Relaxed structures: Fe5Sn

In Fe5Sn, the spins of the Fe atoms were started parallel, alternating in sign from one plane of Fe to the next, or absent. Indices refer to the conventional cell of the ordered crystal (C2/m). On the cubic axes of the simpler crystal in which Fe and Sn aren't told apart, (010) is of the type {110}. The atoms, the lattice and the sizes of the moments relaxed in each state.

Fe5Sn (C2/m), spins ferromagnetic, relaxed in PBEsol (VASP):
{"group": "C2/m", "cell": {"a": 8.731, "b": 4.086, "c": 5.105, "beta": 124.98}, "sites": [["Fe", "2a", 0, 0, 0], ["Fe", "4i", 0.1549, 0.5, 0.331], ["Fe", "4i", 0.1779, 0.5, 0.8603], ["Sn", "2c", 0, 0, 0.5]]}

Fe5Sn (C2/m), no spin, relaxed in r2SCAN (VASP):
{"group": "C2/m", "cell": {"a": 7.99, "b": 3.534, "c": 5.188, "beta": 108.18}, "sites": [["Fe", "2a", 0, 0, 0], ["Fe", "4i", 0.1642, 0.5, 0.3036], ["Fe", "4i", 0.1826, 0.5, 0.8651], ["Sn", "2c", 0, 0, 0.5]]}

Fe5Sn (C2/m), no spin, relaxed in PBEsol (VASP):
{"group": "C2/m", "cell": {"a": 7.952, "b": 3.519, "c": 5.173, "beta": 108.06}, "sites": [["Fe", "2a", 0, 0, 0], ["Fe", "4i", 0.1642, 0.5, 0.3041], ["Fe", "4i", 0.1818, 0.5, 0.8649], ["Sn", "2c", 0, 0, 0.5]]}
